Relaxed structures: Ag3SiTe4

In Ag3SiTe4, one Si atom in 5 was replaced by Al, Ga or As. All runs used one cell of 40 atoms, in which the atoms and the lattice relaxed.

Ag3SiTe4 (I-42m), relaxed in HSE06:
{"group": "I-42m", "cell": {"a": 6.233, "c": 12.64}, "sites": [["Ag", "2a", 0, 0, 0], ["Ag", "4d", 0, 0.5, 0.25], ["Si", "2b", 0, 0, 0.5], ["Te", "8i", 0.2319, 0.2319, 0.3822]]}

Al substituting for Si in Ag3SiTe4 (I-42m), 1 in 5, relaxed in r2SCAN:
{"group": "I-4", "cell": {"a": 13.955, "c": 12.572}, "sites": [["Ag", "2a", 0, 0, 0], ["Ag", "2c", 0, 0.5, 0.25], ["Ag", "2d", 0, 0.5, 0.75], ["Ag", "8g", 0.0986, 0.7982, 0.751], ["Ag", "8g", 0.0989, 0.3013, 0.5018], ["Ag", "8g", 0.1022, 0.7994, 0.2468], ["Al", "2b", 0, 0, 0.5], ["Si", "8g", 0.1016, 0.3001, 0.0017], ["Te", "8g", 0.0377, 0.6526, 0.8831], ["Te", "8g", 0.0491, 0.1444, 0.6224], ["Te", "8g", 0.0539, 0.1601, 0.1194], ["Te", "8g", 0.0596, 0.648, 0.38], ["Te", "8g", 0.2424, 0.2555, 0.8834]]}

Al substituting for Si in Ag3SiTe4 (I-42m), 1 in 5, relaxed in PBEsol:
{"group": "I-4", "cell": {"a": 13.754, "c": 12.479}, "sites": [["Ag", "2a", 0, 0, 0], ["Ag", "2c", 0, 0.5, 0.25], ["Ag", "2d", 0, 0.5, 0.75], ["Ag", "8g", 0.0988, 0.7982, 0.7515], ["Ag", "8g", 0.0989, 0.3013, 0.5013], ["Ag", "8g", 0.1021, 0.7991, 0.2468], ["Al", "2b", 0, 0, 0.5], ["Si", "8g", 0.1016, 0.3, 0.0015], ["Te", "8g", 0.0399, 0.6518, 0.8818], ["Te", "8g", 0.0496, 0.1462, 0.6237], ["Te", "8g", 0.053, 0.1579, 0.1205], ["Te", "8g", 0.0577, 0.6485, 0.3787], ["Te", "8g", 0.2445, 0.2549, 0.8819]]}

Al substituting for Si in Ag3SiTe4 (I-42m), 1 in 5, relaxed in HSE06:
{"group": "I-4", "cell": {"a": 13.939, "c": 12.665}, "sites": [["Ag", "2a", 0, 0, 0], ["Ag", "2c", 0, 0.5, 0.25], ["Ag", "2d", 0, 0.5, 0.75], ["Ag", "8g", 0.0981, 0.7983, 0.751], ["Ag", "8g", 0.0995, 0.3015, 0.5021], ["Ag", "8g", 0.1024, 0.7988, 0.2467], ["Al", "2b", 0, 0, 0.5], ["Si", "8g", 0.1016, 0.3003, 0.0019], ["Te", "8g", 0.0367, 0.653, 0.8838], ["Te", "8g", 0.0495, 0.144, 0.6217], ["Te", "8g", 0.0541, 0.1611, 0.1185], ["Te", "8g", 0.0599, 0.6478, 0.3812], ["Te", "8g", 0.2416, 0.2564, 0.8843]]}

Ga substituting for Si in Ag3SiTe4 (I-42m), 1 in 5, relaxed in r2SCAN:
{"group": "I-4", "cell": {"a": 13.956, "c": 12.562}, "sites": [["Ag", "2a", 0, 0, 0], ["Ag", "2c", 0, 0.5, 0.25], ["Ag", "2d", 0, 0.5, 0.75], ["Ag", "8g", 0.0984, 0.7987, 0.7507], ["Ag", "8g", 0.0992, 0.3011, 0.5022], ["Ag", "8g", 0.102, 0.7989, 0.2471], ["Ga", "2b", 0, 0, 0.5], ["Si", "8g", 0.1015, 0.3002, 0.0014], ["Te", "8g", 0.0378, 0.6529, 0.8826], ["Te", "8g", 0.0495, 0.1445, 0.6228], ["Te", "8g", 0.0538, 0.1603, 0.1192], ["Te", "8g", 0.0593, 0.6479, 0.3805], ["Te", "8g", 0.2424, 0.2555, 0.8832]]}

Ga substituting for Si in Ag3SiTe4 (I-42m), 1 in 5, relaxed in PBEsol:
{"group": "I-4", "cell": {"a": 13.757, "c": 12.467}, "sites": [["Ag", "2a", 0, 0, 0], ["Ag", "2c", 0, 0.5, 0.25], ["Ag", "2d", 0, 0.5, 0.75], ["Ag", "8g", 0.0986, 0.7987, 0.7512], ["Ag", "8g", 0.0992, 0.3012, 0.5018], ["Ag", "8g", 0.102, 0.7987, 0.247], ["Ga", "2b", 0, 0, 0.5], ["Si", "8g", 0.1014, 0.3001, 0.0013], ["Te", "8g", 0.04, 0.6521, 0.8814], ["Te", "8g", 0.05, 0.1461, 0.6239], ["Te", "8g", 0.0529, 0.1581, 0.1205], ["Te", "8g", 0.0574, 0.6484, 0.3791], ["Te", "8g", 0.2444, 0.255, 0.8817]]}

Ga substituting for Si in Ag3SiTe4 (I-42m), 1 in 5, relaxed in HSE06:
{"group": "I-4", "cell": {"a": 13.945, "c": 12.65}, "sites": [["Ag", "2a", 0, 0, 0], ["Ag", "2c", 0, 0.5, 0.25], ["Ag", "2d", 0, 0.5, 0.75], ["Ag", "8g", 0.0982, 0.7988, 0.7507], ["Ag", "8g", 0.0998, 0.3014, 0.5024], ["Ag", "8g", 0.102, 0.7982, 0.247], ["Ga", "2b", 0, 0, 0.5], ["Si", "8g", 0.1014, 0.3003, 0.0016], ["Te", "8g", 0.0368, 0.6533, 0.8832], ["Te", "8g", 0.0499, 0.1443, 0.6223], ["Te", "8g", 0.054, 0.1613, 0.1184], ["Te", "8g", 0.0596, 0.6477, 0.3818], ["Te", "8g", 0.2415, 0.2563, 0.884]]}

As substituting for Si in Ag3SiTe4 (I-42m), 1 in 5, relaxed in r2SCAN:
{"group": "I-4", "cell": {"a": 13.997, "c": 12.546}, "sites": [["Ag", "2a", 0, 0, 0], ["Ag", "2c", 0, 0.5, 0.25], ["Ag", "2d", 0, 0.5, 0.75], ["Ag", "8g", 0.0988, 0.7964, 0.2469], ["Ag", "8g", 0.1003, 0.8006, 0.752], ["Ag", "8g", 0.1009, 0.3006, 0.5018], ["As", "2b", 0, 0, 0.5], ["Si", "8g", 0.101, 0.3012, 0.9993], ["Te", "8g", 0.0388, 0.6533, 0.8804], ["Te", "8g", 0.0498, 0.1435, 0.6255], ["Te", "8g", 0.0539, 0.1613, 0.1165], ["Te", "8g", 0.0588, 0.6463, 0.3823], ["Te", "8g", 0.2408, 0.2545, 0.8808]]}

As substituting for Si in Ag3SiTe4 (I-42m), 1 in 5, relaxed in PBEsol:
{"group": "I-4", "cell": {"a": 13.782, "c": 12.472}, "sites": [["Ag", "2a", 0, 0, 0], ["Ag", "2c", 0, 0.5, 0.25], ["Ag", "2d", 0, 0.5, 0.75], ["Ag", "8g", 0.0991, 0.7963, 0.2466], ["Ag", "8g", 0.1001, 0.8006, 0.7522], ["Ag", "8g", 0.1008, 0.3003, 0.5021], ["As", "2b", 0, 0, 0.5], ["Si", "8g", 0.1011, 0.3014, 0.9996], ["Te", "8g", 0.0408, 0.6525, 0.8794], ["Te", "8g", 0.0508, 0.146, 0.6273], ["Te", "8g", 0.0531, 0.1593, 0.1178], ["Te", "8g", 0.0565, 0.6472, 0.3808], ["Te", "8g", 0.243, 0.2543, 0.8799]]}

As substituting for Si in Ag3SiTe4 (I-42m), 1 in 5, relaxed in HSE06:
{"group": "I-4", "cell": {"a": 14.0, "c": 12.607}, "sites": [["Ag", "2a", 0, 0, 0], ["Ag", "2c", 0, 0.5, 0.25], ["Ag", "2d", 0, 0.5, 0.75], ["Ag", "8g", 0.0976, 0.7967, 0.2477], ["Ag", "8g", 0.1013, 0.301, 0.5009], ["Ag", "8g", 0.1013, 0.8005, 0.7518], ["As", "2b", 0, 0, 0.5], ["Si", "8g", 0.101, 0.3011, 0.9988], ["Te", "8g", 0.0381, 0.6538, 0.881], ["Te", "8g", 0.0487, 0.1419, 0.6235], ["Te", "8g", 0.0544, 0.162, 0.1154], ["Te", "8g", 0.0599, 0.6458, 0.3832], ["Te", "8g", 0.2394, 0.2537, 0.881]]}
